Relaxed structures: Ag3Cu3Sn2

Biaxial strain was applied to Ag3Cu3Sn2 in the (001) plane. Positive strain is tensile. Indices refer to the conventional cell of the ordered crystal (Pm). The atoms and the rest of the lattice relaxed, so that the only stress is the imposed one.

Ag3Cu3Sn2 (Pm), relaxed in r2SCAN (VASP):
{"group": "Pm", "cell": {"a": 4.86, "b": 4.438, "c": 6.168, "beta": 91.1}, "sites": [["Ag", "1a", 0.1903, 0, 0.2374], ["Ag", "1a", 0.6998, 0, 0.5096], ["Ag", "1b", 0.819, 0.5, 0.2346], ["Cu", "1a", 0.1502, 0, 0.7769], ["Cu", "1b", 0.3255, 0.5, 0.9693], ["Cu", "1b", 0.8521, 0.5, 0.7717], ["Sn", "1a", 0.6589, 0, 0.9726], ["Sn", "1b", 0.3043, 0.5, 0.528]]}

Ag3Cu3Sn2 (Pm), +0.8% biaxial strain in the (001) plane, relaxed in r2SCAN (VASP):
{"group": "Pm", "cell": {"a": 4.899, "b": 4.473, "c": 6.09, "beta": 91.2}, "sites": [["Ag", "1a", 0.1884, 0, 0.2388], ["Ag", "1a", 0.699, 0, 0.5071], ["Ag", "1b", 0.822, 0.5, 0.2342], ["Cu", "1a", 0.1489, 0, 0.7756], ["Cu", "1b", 0.3244, 0.5, 0.9728], ["Cu", "1b", 0.8529, 0.5, 0.7704], ["Sn", "1a", 0.6574, 0, 0.9731], ["Sn", "1b", 0.307, 0.5, 0.5279]]}

Ag3Cu3Sn2 (Pm), +0.8% biaxial strain in the (001) plane, relaxed in PBEsol (VASP):
{"group": "Pm", "cell": {"a": 4.882, "b": 4.484, "c": 5.901, "beta": 91.32}, "sites": [["Ag", "1a", 0.1842, 0, 0.2416], ["Ag", "1a", 0.6958, 0, 0.5035], ["Ag", "1b", 0.8247, 0.5, 0.235], ["Cu", "1a", 0.1502, 0, 0.7683], ["Cu", "1b", 0.3179, 0.5, 0.9854], ["Cu", "1b", 0.8533, 0.5, 0.7641], ["Sn", "1a", 0.6572, 0, 0.9757], ["Sn", "1b", 0.3169, 0.5, 0.5265]]}

Ag3Cu3Sn2 (Pm), +1.6% biaxial strain in the (001) plane, relaxed in r2SCAN (VASP):
{"group": "Pm", "cell": {"a": 4.937, "b": 4.508, "c": 6.005, "beta": 91.28}, "sites": [["Ag", "1a", 0.1861, 0, 0.2399], ["Ag", "1a", 0.6975, 0, 0.5047], ["Ag", "1b", 0.8246, 0.5, 0.2344], ["Cu", "1a", 0.1484, 0, 0.7722], ["Cu", "1b", 0.3236, 0.5, 0.9778], ["Cu", "1b", 0.8539, 0.5, 0.7694], ["Sn", "1a", 0.6563, 0, 0.9739], ["Sn", "1b", 0.3096, 0.5, 0.5278]]}

Ag3Cu3Sn2 (Pm), +1.6% biaxial strain in the (001) plane, relaxed in PBEsol (VASP):
{"group": "Pm", "cell": {"a": 4.921, "b": 4.519, "c": 5.812, "beta": 91.35}, "sites": [["Ag", "1a", 0.1816, 0, 0.243], ["Ag", "1a", 0.6936, 0, 0.5013], ["Ag", "1b", 0.8269, 0.5, 0.2357], ["Cu", "1a", 0.1496, 0, 0.7652], ["Cu", "1b", 0.3169, 0.5, 0.9899], ["Cu", "1b", 0.8551, 0.5, 0.762], ["Sn", "1a", 0.656, 0, 0.9769], ["Sn", "1b", 0.3204, 0.5, 0.526]]}

Ag3Cu3Sn2 (Pm), +2.4% biaxial strain in the (001) plane, relaxed in r2SCAN (VASP):
{"group": "Pm", "cell": {"a": 4.976, "b": 4.544, "c": 5.912, "beta": 91.33}, "sites": [["Ag", "1a", 0.1837, 0, 0.2416], ["Ag", "1a", 0.6958, 0, 0.5021], ["Ag", "1b", 0.827, 0.5, 0.2344], ["Cu", "1a", 0.1477, 0, 0.77], ["Cu", "1b", 0.3225, 0.5, 0.9833], ["Cu", "1b", 0.8552, 0.5, 0.7662], ["Sn", "1a", 0.6552, 0, 0.975], ["Sn", "1b", 0.313, 0.5, 0.5273]]}

Ag3Cu3Sn2 (Pm), +2.4% biaxial strain in the (001) plane, relaxed in PBEsol (VASP):
{"group": "Pm", "cell": {"a": 4.96, "b": 4.555, "c": 5.743, "beta": 91.39}, "sites": [["Ag", "1a", 0.1791, 0, 0.2443], ["Ag", "1a", 0.6925, 0, 0.4996], ["Ag", "1b", 0.8287, 0.5, 0.236], ["Cu", "1a", 0.1489, 0, 0.763], ["Cu", "1b", 0.3155, 0.5, 0.994], ["Cu", "1b", 0.857, 0.5, 0.7598], ["Sn", "1a", 0.6544, 0, 0.9778], ["Sn", "1b", 0.3238, 0.5, 0.5257]]}

Ag3Cu3Sn2 (Pm), +2.4% biaxial strain in the (001) plane, other dimensions held, relaxed in r2SCAN (VASP):
{"group": "Pm", "cell": {"a": 4.976, "b": 4.544, "c": 6.17, "beta": 91.12}, "sites": [["Ag", "1a", 0.1872, 0, 0.2385], ["Ag", "1a", 0.7005, 0, 0.5075], ["Ag", "1b", 0.8237, 0.5, 0.2332], ["Cu", "1a", 0.1457, 0, 0.7788], ["Cu", "1b", 0.3281, 0.5, 0.9662], ["Cu", "1b", 0.8569, 0.5, 0.776], ["Sn", "1a", 0.6547, 0, 0.9728], ["Sn", "1b", 0.3032, 0.5, 0.5269]]}

Ag3Cu3Sn2 (Pm), +2.4% biaxial strain in the (001) plane, other dimensions held, relaxed in PBEsol (VASP):
{"group": "Pm", "cell": {"a": 4.96, "b": 4.555, "c": 5.984, "beta": 91.26}, "sites": [["Ag", "1a", 0.184, 0, 0.2422], ["Ag", "1a", 0.6986, 0, 0.5026], ["Ag", "1b", 0.8272, 0.5, 0.2328], ["Cu", "1a", 0.1462, 0, 0.7721], ["Cu", "1b", 0.3168, 0.5, 0.9833], ["Cu", "1b", 0.8559, 0.5, 0.7653], ["Sn", "1a", 0.6542, 0, 0.9749], ["Sn", "1b", 0.3171, 0.5, 0.5268]]}
